Relaxed structures: W2MoS4Se2

In a sheet of W2MoS4Se2, a fraction x of the S atoms was replaced by Te. Every composition used one cell of 9 atoms with 4 of these sites, and the atoms and the in-plane lattice relaxed.

A sheet of W2MoS4Se2, relaxed in revTPSS (VASP):
9
Lattice="8.432 0.0006 0 -0.6042 3.1338 0 0 0 16.4039" pbc="T T F"
Se 6.022 2.786 6.505
S 3.589 0.692 6.635
S 0.625 1.746 6.634
Mo 0.042 0.008 8.201
W 5.382 1.038 8.201
W 2.402 2.088 8.201
S 3.589 0.692 9.766
S 0.625 1.746 9.768
Se 6.022 2.786 9.897

A sheet of W2MoTeS3Se2, relaxed in r2SCAN (VASP):
9
Lattice="8.6646 -0.0033 0 -0.6223 3.2278 0 0 0 16.4658" pbc="T T F"
Se 6.2 2.869 6.489
S 3.671 0.708 6.634
S 0.645 1.798 6.741
W 5.523 1.065 8.138
Mo 0.009 0.002 8.221
W 2.511 2.158 8.201
S 3.743 0.722 9.705
Se 6.122 2.854 9.821
Te 0.65 1.799 10.147

A sheet of W2MoTeS3Se2, relaxed in PBEsol (VASP):
9
Lattice="8.543 -0.0048 0 -0.6142 3.1855 0 0 0 16.4658" pbc="T T F"
Se 6.118 2.832 6.479
S 3.621 0.698 6.628
S 0.628 1.773 6.728
W 5.451 1.051 8.142
Mo 0.006 0.001 8.215
W 2.473 2.129 8.2
S 3.688 0.711 9.716
Se 6.041 2.817 9.838
Te 0.635 1.774 10.15

A sheet of W2MoTeS3Se2, relaxed in revTPSS (VASP):
9
Lattice="8.5498 -0.0037 0 -0.6143 3.186 0 0 0 16.4658" pbc="T T F"
Se 6.114 2.831 6.477
S 3.626 0.699 6.622
S 0.636 1.775 6.708
W 5.455 1.052 8.146
Mo 0.007 0.001 8.214
W 2.475 2.129 8.201
S 3.69 0.711 9.729
Se 6.044 2.818 9.846
Te 0.64 1.776 10.152

A sheet of W2MoTe2S2Se2, relaxed in r2SCAN (VASP):
9
Lattice="8.7833 -0.0119 0 -0.634 3.2885 0 0 0 16.5513" pbc="T T F"
Te 3.718 0.717 6.313
Se 6.347 2.929 6.602
S 0.591 1.819 6.881
W 5.649 1.089 8.207
W 2.498 2.187 8.265
Mo 0.004 0.001 8.356
S 3.796 0.732 9.686
Se 6.185 2.898 9.91
Te 0.67 1.835 10.26

A sheet of W2MoTe2S2Se2, relaxed in PBEsol (VASP):
9
Lattice="8.6514 -0.0129 0 -0.625 3.2415 0 0 0 16.5513" pbc="T T F"
Te 3.662 0.706 6.309
Se 6.252 2.886 6.589
S 0.58 1.793 6.864
W 5.565 1.073 8.212
Mo 0.003 0.001 8.346
W 2.461 2.155 8.271
S 3.738 0.721 9.708
Se 6.099 2.857 9.924
Te 0.654 1.807 10.26

A sheet of W2MoTe2S2Se2, relaxed in revTPSS (VASP):
9
Lattice="8.6581 -0.0111 0 -0.6248 3.2404 0 0 0 16.5513" pbc="T T F"
Te 3.668 0.707 6.316
Se 6.246 2.885 6.584
S 0.589 1.794 6.839
W 5.567 1.073 8.215
Mo 0.004 0.001 8.342
W 2.464 2.156 8.271
S 3.741 0.721 9.725
Se 6.103 2.857 9.93
Te 0.657 1.807 10.259

A sheet of W2MoTe3SSe2, relaxed in r2SCAN (VASP):
9
Lattice="9.0004 -0.0039 0 -0.6466 3.3538 0 0 0 16.6368" pbc="T T F"
Te 3.825 0.738 6.435
Se 6.5 2.993 6.593
S 0.604 1.856 6.86
W 5.869 1.132 8.22
W 2.486 2.219 8.286
Mo 8.351 3.349 8.307
Se 6.417 2.977 9.878
Te 3.909 0.754 10.074
Te 0.592 1.853 10.213

A sheet of W2MoTe3SSe2, relaxed in PBEsol (VASP):
9
Lattice="8.8519 -0.0055 0 -0.6366 3.3017 0 0 0 16.6368" pbc="T T F"
Te 3.762 0.725 6.419
Se 6.391 2.944 6.584
S 0.593 1.827 6.845
W 5.765 1.111 8.223
Mo 8.851 -0.006 8.3
W 2.452 2.185 8.287
Se 6.313 2.929 9.894
Te 3.843 0.741 10.098
Te 0.581 1.824 10.216

A sheet of W2MoTe3SSe2, relaxed in revTPSS (VASP):
9
Lattice="8.851 -0.0044 0 -0.6361 3.2992 0 0 0 16.6368" pbc="T T F"
Te 3.764 0.726 6.422
Se 6.379 2.941 6.581
S 0.602 1.827 6.822
W 5.759 1.11 8.228
Mo 0 0 8.299
W 2.457 2.185 8.289
Se 6.309 2.927 9.904
Te 3.841 0.741 10.103
Te 0.588 1.824 10.218

A sheet of W2MoTe4Se2, relaxed in r2SCAN (VASP):
9
Lattice="9.1969 0.0027 0 -0.6583 3.4141 0 0 0 16.7223" pbc="T T F"
Te 0.617 1.889 6.55
Te 3.99 0.769 6.554
Se 6.558 3.035 6.728
W 5.99 1.155 8.361
W 2.624 2.276 8.361
Mo 8.464 3.402 8.361
Se 6.558 3.035 9.994
Te 3.99 0.769 10.168
Te 0.617 1.889 10.173

A sheet of W2MoTe4Se2, relaxed in PBEsol (VASP):
9
Lattice="9.0351 0.0009 0 -0.6473 3.3574 0 0 0 16.7223" pbc="T T F"
Te 3.917 0.755 6.535
Te 0.605 1.858 6.535
Se 6.446 2.984 6.715
W 5.881 1.134 8.361
W 2.576 2.238 8.361
Mo 8.321 3.345 8.361
Se 6.446 2.984 10.007
Te 3.917 0.755 10.187
Te 0.605 1.858 10.187

A sheet of W2MoTe4Se2, relaxed in revTPSS (VASP):
9
Lattice="9.0256 0.0014 0 -0.6465 3.3529 0 0 0 16.7223" pbc="T T F"
Te 3.911 0.754 6.534
Te 0.611 1.857 6.526
Se 6.433 2.979 6.708
W 5.87 1.132 8.361
W 2.574 2.235 8.361
Mo 8.317 3.342 8.361
Se 6.433 2.979 10.014
Te 3.911 0.754 10.188
Te 0.611 1.857 10.196
